Computed properties of Sn2GeSi2 (Imm2)

The starting structure is that of Si (Fd-3m), with 2/5 of the Si replaced by Sn and 1/5 of the Si replaced by Ge in one ordered arrangement.

Our DFT code relaxed the cell in r2SCAN, with our DFT code's soft PAW datasets, plane waves to 500 eV, Gaussian smearing of 0.1 eV. A copy was also relaxed with PBEsol (our DFT code).

Computing times, on virtual CPUs of a shared Intel Xeon (Granite Rapids) server
Method | k-points | One run
r2SCAN (our DFT code) | 8×8×8 | 2.1 min on 6 CPUs
r2SCAN (VASP) | 8×8×8 | not given
PBEsol (our DFT code) | 8×8×8 | 4.7 min on 2 CPUs
r2SCAN+SOC (our DFT code) | 8×8×8 | 11 min on 4 CPUs
One run is the wall time to compute the 10-atom cell from scratch, at fixed geometry with those k-points, plus any analysis of its bands, orbitals and charges, which differs between methods.

The hardness isn't simulated, but is estimated as 0.151 times the shear modulus, by Teter's empirical rule. In tests on known covalent crystals, that was typically within 20% of the measured hardness, and at times 50% off. It leaves out the hardening of real samples by alloying, dopants and other defects. The density of states is a broadened average over interpolated bands, and can be 20% or more from the value at the Fermi level itself.

The crystal is orthorhombic (Imm2). Its primitive cell in JSON:
{"lattice_angstrom": [[0.0, -4.1518, 0.0], [-4.2057, 0.0, 0.0], [2.1029, -2.0759, -14.9559]], "species": ["Si", "Si", "Si", "Si", "Ge", "Ge", "Sn", "Sn", "Sn", "Sn"], "fractional": [[0.7096, 0.2904, 0.5809], [0.8402, 0.6598, 0.3195], [0.2981, 0.7019, 0.4038], [0.5018, 0.4982, 0.9963], [0.254, 0.246, 0.4919], [0.0461, 0.4539, 0.9077], [0.6593, 0.8407, 0.6814], [0.0986, 0.9014, 0.8029], [0.4515, 0.0485, 0.0969], [0.8907, 0.1093, 0.2185]]}

Property | Method and value
Formation energy (eV/atom) | r2SCAN gives 0.138, PBEsol gives 0.124
Bulk modulus (GPa) | PBEsol gives 61
Vickers hardness estimate (GPa) | PBEsol gives 5.2
Density of states within 0.4 eV of E_F (states/eV per atom) | r2SCAN gives 0.08, PBEsol gives 0.13

The machine-learned potential MACE-MPA-0 disagrees on the Vickers hardness estimate, giving 3.0 GPa.

At 0 K, PBEsol finds no imaginary vibration at the zone centre. In r2SCAN it is unstable against its elements.